Relaxed structures: Ca7CuPt2O12

In Ca7CuPt2O12, one O atom in 24 (site 3 of 6) was replaced by H, N or Cl. All runs used one cell of 44 atoms, in which the atoms and the lattice relaxed.

H substituting for O (site 3 of 6) in Ca7CuPt2O12 (C2), 1 in 24, spin-polarized, relaxed in r2SCAN:
44
Lattice="-4.4717 -4.6727 -6.511 -4.4271 4.5903 -6.4824 9.2078 0.0438 0.0166" pbc="T T T"
O -3.696 -0.336 -11.049
O -0.93 0.269 -10.958
Ca -5.962 0.248 -10.685
O 2.12 -1.908 -10.027
Ca 0.154 1.986 -9.88
Cu 0.184 -1.959 -9.735
O -1.769 -1.953 -9.445
O 2.404 2.462 -9.397
Ca -2.59 0.279 -8.89
O -5.039 -0.376 -8.541
H 1.549 0.106 -8.501
Pt 2.367 -1.209 -8.143
Pt -2.039 3.266 -8.131
O -3.768 2.22 -7.883
O 0.63 -2.186 -7.798
O 3.451 -2.952 -7.65
O -0.865 1.581 -7.744
Ca -1.516 -3.03 -7.367
Ca 3.26 1.664 -7.412
O 2.422 3.816 -6.801
O -2.243 -0.717 -6.739
Ca -4.483 -1.4 -6.56
Ca 0.214 3.209 -6.502
Ca -4.391 4.496 -6.487
Ca 0.092 -0.154 -6.26
O 2.535 -0.676 -6.205
O -2.009 3.746 -6.158
Ca 1.818 -2.997 -5.598
Ca -2.82 1.56 -5.585
O -3.246 -3.039 -5.44
O 1.301 1.639 -5.228
O -0.454 -2.329 -5.102
O 4.203 2.293 -5.146
Pt 2.471 3.296 -4.855
Pt -2.24 -1.395 -4.819
O 5.224 -0.379 -4.516
O -1.25 0.299 -4.297
Ca 2.982 0.33 -4.098
O 2.386 -1.865 -3.6
Cu 0.139 -2.041 -3.266
Ca 0.041 1.804 -3.184
Ca 6.369 0.272 -2.358
O 1.319 0.348 -2.007
O 4.068 -0.217 -1.913

H substituting for O (site 3 of 6) in Ca7CuPt2O12 (C2), 1 in 24, spin-polarized, relaxed in PBEsol:
44
Lattice="-4.4448 -4.6396 -6.5024 -4.4024 4.5663 -6.4786 9.1275 0.0417 0.0351" pbc="T T T"
O -3.7 -0.319 -11.03
O -0.944 0.282 -10.934
Ca -5.937 0.24 -10.669
O 2.138 -1.882 -9.994
Ca 0.129 1.988 -9.861
Cu 0.172 -1.925 -9.711
O -1.811 -1.936 -9.432
O 2.427 2.432 -9.389
Ca -2.594 0.279 -8.874
O -5.002 -0.343 -8.518
H 1.5 0.111 -8.467
Pt 2.341 -1.203 -8.106
Pt -2.045 3.244 -8.112
O -3.77 2.219 -7.872
O 0.639 -2.221 -7.746
O -0.866 1.572 -7.741
O 3.428 -2.932 -7.626
Ca -1.508 -3.003 -7.376
Ca 3.211 1.652 -7.373
O 2.384 3.809 -6.788
O -2.233 -0.695 -6.724
Ca -4.451 -1.383 -6.552
Ca 0.195 3.194 -6.489
Ca -4.37 4.477 -6.483
Ca 0.087 -0.147 -6.251
O 2.498 -0.684 -6.165
O -2.009 3.725 -6.15
Ca 1.785 -2.988 -5.598
Ca -2.816 1.561 -5.551
O -3.226 -3.022 -5.434
O 1.277 1.63 -5.226
O 4.141 2.262 -5.162
O -0.446 -2.302 -5.099
Pt -2.223 -1.385 -4.819
Pt 2.432 3.279 -4.846
O 5.161 -0.392 -4.48
O -1.24 0.296 -4.285
Ca 2.948 0.337 -4.083
O 2.288 -1.869 -3.572
Cu 0.129 -1.988 -3.264
Ca 0.036 1.8 -3.18
Ca 6.301 0.296 -2.333
O 1.297 0.341 -2.002
O 4.031 -0.232 -1.911

H substituting for O (site 3 of 6) in Ca7CuPt2O12 (C2), 1 in 24, spin-polarized, relaxed in HSE06:
44
Lattice="-4.4644 -4.6648 -6.5147 -4.4213 4.5933 -6.4928 9.2099 0.0422 0.0059" pbc="T T T"
O -3.663 -0.313 -11.076
O -0.913 0.268 -10.996
Ca -5.937 0.26 -10.71
O 2.116 -1.871 -10.043
Ca 0.165 1.989 -9.907
Cu 0.188 -1.933 -9.751
O -1.758 -1.919 -9.463
O 2.43 2.46 -9.444
Ca -2.588 0.295 -8.897
O -5.044 -0.376 -8.551
H 1.572 0.112 -8.51
Pt 2.376 -1.207 -8.162
Pt -2.024 3.266 -8.14
O -3.736 2.221 -7.872
O 0.639 -2.155 -7.829
O -0.849 1.596 -7.773
O 3.449 -2.946 -7.678
Ca -1.503 -3.015 -7.386
Ca 3.296 1.672 -7.449
O 2.432 3.788 -6.811
O -2.247 -0.708 -6.731
Ca -4.482 -1.396 -6.57
Ca 0.225 3.206 -6.511
Ca -4.376 4.498 -6.491
Ca 0.089 -0.151 -6.273
O 2.54 -0.679 -6.233
O -1.994 3.732 -6.178
Ca 1.82 -2.986 -5.598
Ca -2.824 1.566 -5.575
O -3.238 -3.023 -5.452
O 1.301 1.652 -5.21
O -0.471 -2.322 -5.141
O 4.193 2.283 -5.143
Pt 2.477 3.297 -4.866
Pt -2.239 -1.395 -4.83
O 5.235 -0.397 -4.526
O -1.258 0.287 -4.298
Ca 2.984 0.32 -4.12
O 2.389 -1.861 -3.589
Cu 0.148 -1.969 -3.28
Ca 0.042 1.778 -3.181
Ca 6.375 0.248 -2.359
O 1.329 0.332 -2
O 4.063 -0.224 -1.912

N substituting for O (site 3 of 6) in Ca7CuPt2O12 (C2), 1 in 24, spin-polarized, relaxed in r2SCAN:
44
Lattice="-4.3988 -4.6376 -6.522 -4.4074 4.6554 -6.5291 9.1268 -0.0085 0.0069" pbc="T T T"
O -3.708 -0.319 -11.093
O -0.88 0.243 -10.841
Ca -5.932 0.306 -10.724
Cu 0.524 -1.016 -10.189
O 2.279 -1.975 -10.069
Ca 0.211 2.034 -9.793
O -2.025 -1.956 -9.475
Ca -2.637 0.256 -8.893
N 1.301 0.123 -8.78
O -5 -0.306 -8.523
Pt 2.398 -1.355 -8.151
Pt -2.115 3.284 -8.156
O -3.868 2.326 -7.86
O 3.573 -2.996 -7.656
O 0.811 -2.494 -7.683
O -1.019 1.618 -7.696
Ca -1.416 -2.984 -7.524
Ca 3.094 1.602 -7.378
O -2.213 -0.767 -6.792
O 2.395 3.86 -6.823
Ca -4.391 4.56 -6.621
Ca -4.41 -1.38 -6.537
Ca 0.175 3.252 -6.549
Ca 0.14 -0.127 -6.407
O 2.514 -0.747 -6.212
O -2.015 3.849 -6.22
Ca 1.792 -3.063 -5.626
Ca -2.778 1.594 -5.607
O 1.351 1.645 -5.381
O -3.237 -3.006 -5.328
O -0.393 -2.3 -5.108
O 4.187 2.371 -5.112
Pt -2.149 -1.347 -4.858
Pt 2.406 3.29 -4.859
O 5.234 -0.373 -4.523
O -1.137 0.338 -4.426
Ca 2.975 0.362 -4.091
O 2.055 -1.993 -3.534
Cu 0.07 -1.96 -3.228
Ca 0.086 1.865 -3.235
O -1.936 -2.003 -2.952
Ca 6.296 0.355 -2.376
O 1.292 0.302 -2.071
O 4.025 -0.406 -2.023

N substituting for O (site 3 of 6) in Ca7CuPt2O12 (C2), 1 in 24, spin-polarized, relaxed in PBEsol:
44
Lattice="-4.3945 -4.6086 -6.4633 -4.3998 4.663 -6.4988 9.0806 -0.0053 0.0297" pbc="T T T"
O -3.707 -0.269 -10.994
O -0.851 0.209 -10.675
Ca -5.962 0.36 -10.613
Cu 0.505 -1.015 -10.086
O 2.192 -1.942 -9.981
Ca 0.21 2.02 -9.695
O -2.07 -1.953 -9.389
N 1.269 0.133 -8.776
Ca -2.663 0.28 -8.821
O -4.991 -0.268 -8.45
Pt 2.377 -1.328 -8.063
Pt -2.117 3.299 -8.097
O -3.861 2.343 -7.802
O 0.768 -2.44 -7.614
O -1.041 1.651 -7.614
Ca -1.435 -2.954 -7.452
O 3.529 -2.982 -7.549
Ca 3.07 1.628 -7.336
O 2.378 3.88 -6.759
O -2.218 -0.738 -6.75
Ca -4.375 4.574 -6.593
Ca 4.676 -1.36 -6.456
Ca 0.154 3.283 -6.484
Ca 0.119 -0.103 -6.436
O -2.03 3.876 -6.174
O 2.486 -0.726 -6.138
Ca 1.749 -3.021 -5.582
Ca -2.768 1.601 -5.593
O 1.34 1.669 -5.368
O -3.241 -2.965 -5.295
O -0.409 -2.275 -5.064
O 4.162 2.373 -5.055
Pt -2.151 -1.311 -4.824
Pt 2.386 3.291 -4.81
O 5.2 -0.325 -4.477
O -1.143 0.37 -4.402
Ca 2.95 0.355 -4.056
O 2.067 -2.014 -3.493
Cu 0.069 -1.942 -3.196
Ca 0.084 1.845 -3.203
O -1.94 -1.948 -2.919
Ca 6.242 0.359 -2.337
O 1.282 0.297 -2.069
O 4.006 -0.397 -1.986

Cl substituting for O (site 3 of 6) in Ca7CuPt2O12 (C2), 1 in 24, spin-polarized, relaxed in r2SCAN:
44
Lattice="-4.4351 -4.708 -6.5099 -4.4763 4.7866 -6.5374 9.197 -0.0405 0.0328" pbc="T T T"
O -3.754 -0.237 -11.137
O -1.079 0.457 -10.986
Ca -5.963 0.352 -10.733
O -6.512 -1.873 -10.124
Cu 0.258 -2.274 -9.755
O -2.127 -1.859 -9.439
Ca -2.654 0.336 -8.895
Cl 1.099 0.315 -8.68
O -5.035 -0.166 -8.415
Pt 2.528 -1.426 -8.149
Pt -2.196 3.45 -8.135
O 0.867 -2.603 -7.963
O -3.957 2.533 -7.837
O 3.627 -3.01 -7.669
O -1.174 1.75 -7.654
Ca -1.485 -3.011 -7.492
Ca 3.184 1.747 -7.298
O -2.2 -0.761 -6.781
O 2.397 3.961 -6.835
Ca -4.411 -1.329 -6.554
Ca 0.147 3.319 -6.568
Ca -4.437 4.738 -6.484
O 2.487 -0.895 -6.155
Ca 0.123 -0.12 -6.187
O -2.058 4.008 -6.213
Ca 1.766 -3.141 -5.665
Ca -2.77 1.737 -5.544
O -3.252 -3.01 -5.366
O 1.363 1.703 -5.36
O -0.388 -2.31 -5.169
O 4.132 2.339 -5.067
Pt -2.159 -1.374 -4.86
Pt 2.4 3.426 -4.859
O 5.285 -0.438 -4.494
O -1.177 0.317 -4.361
Ca 2.916 0.343 -4.094
Ca 4.393 -2.514 -3.469
O 2.028 -1.948 -3.52
Ca 0.107 1.929 -3.258
Cu 0.072 -1.97 -3.226
O -1.876 -2.051 -2.965
Ca 6.461 0.197 -2.372
O 1.328 0.375 -2.05
O 4.043 -0.443 -2.021

Cl substituting for O (site 3 of 6) in Ca7CuPt2O12 (C2), 1 in 24, spin-polarized, relaxed in PBEsol:
44
Lattice="-4.4198 -4.6797 -6.4796 -4.461 4.7646 -6.5118 9.1442 -0.0406 0.0472" pbc="T T T"
O -3.752 -0.228 -11.083
O -1.09 0.463 -10.926
Ca -5.942 0.353 -10.681
O -6.486 -1.862 -10.082
Cu 0.237 -2.255 -9.697
O -2.121 -1.849 -9.391
Ca -2.655 0.343 -8.854
Cl 1.062 0.3 -8.629
O -5.019 -0.154 -8.377
Pt 2.497 -1.409 -8.099
Pt -2.192 3.437 -8.096
O 0.848 -2.591 -7.92
O -3.94 2.511 -7.801
O 3.596 -2.991 -7.616
O -1.158 1.747 -7.645
Ca -1.49 -2.986 -7.452
Ca 3.154 1.74 -7.267
O 2.377 3.945 -6.8
O -2.197 -0.736 -6.748
Ca -4.4 -1.312 -6.525
Ca 0.137 3.307 -6.537
Ca -4.42 4.724 -6.458
O -2.059 3.979 -6.175
O 2.457 -0.886 -6.112
Ca 0.121 -0.118 -6.141
Ca 1.749 -3.121 -5.628
Ca -2.765 1.731 -5.514
O -3.246 -2.992 -5.35
O 1.35 1.695 -5.332
O -0.4 -2.301 -5.155
O 4.105 2.33 -5.032
Pt -2.16 -1.365 -4.84
Pt 2.38 3.409 -4.834
O 5.241 -0.429 -4.455
O -1.181 0.318 -4.333
Ca 2.895 0.343 -4.066
O 2.024 -1.924 -3.502
Ca 4.367 -2.504 -3.44
Cu 0.065 -1.963 -3.212
Ca 0.097 1.913 -3.237
O -1.891 -2.057 -2.957
Ca 6.421 0.198 -2.346
O 4.017 -0.419 -1.997
O 1.312 0.378 -2.027

Cl substituting for O (site 3 of 6) in Ca7CuPt2O12 (C2), 1 in 24, spin-polarized, relaxed in HSE06:
44
Lattice="-4.4334 -4.7016 -6.5189 -4.4706 4.7831 -6.5514 9.2008 -0.0366 0.0251" pbc="T T T"
O -3.744 -0.25 -11.165
O -1.084 0.449 -11.014
Ca -5.962 0.333 -10.764
O -6.519 -1.87 -10.12
Cu 0.267 -2.213 -9.779
O -2.11 -1.862 -9.483
Ca -2.643 0.319 -8.904
Cl 1.129 0.331 -8.68
O -5.04 -0.179 -8.417
Pt 2.538 -1.421 -8.162
Pt -2.193 3.455 -8.16
O 0.89 -2.587 -7.966
O -3.942 2.536 -7.878
O 3.633 -2.991 -7.694
O -1.172 1.762 -7.713
Ca -1.47 -3.002 -7.523
Ca 3.21 1.767 -7.331
O -2.197 -0.776 -6.783
O 2.396 3.957 -6.842
Ca -4.406 -1.331 -6.555
Ca 0.151 3.309 -6.596
Ca -4.428 4.737 -6.494
O 2.496 -0.907 -6.182
Ca 0.137 -0.13 -6.194
O -2.056 3.976 -6.235
Ca 1.764 -3.139 -5.674
Ca -2.769 1.741 -5.544
O -3.244 -3.003 -5.353
O 1.369 1.711 -5.372
O -0.391 -2.3 -5.165
O 4.124 2.348 -5.109
Pt -2.153 -1.373 -4.865
Pt 2.401 3.421 -4.881
O 5.303 -0.443 -4.504
O -1.173 0.31 -4.384
Ca 2.931 0.357 -4.114
Ca 4.381 -2.519 -3.478
O 2.031 -1.905 -3.528
Ca 0.108 1.917 -3.263
Cu 0.076 -1.95 -3.238
O -1.871 -2.022 -2.975
Ca 6.457 0.205 -2.375
O 4.029 -0.43 -2.019
O 1.327 0.379 -2.031
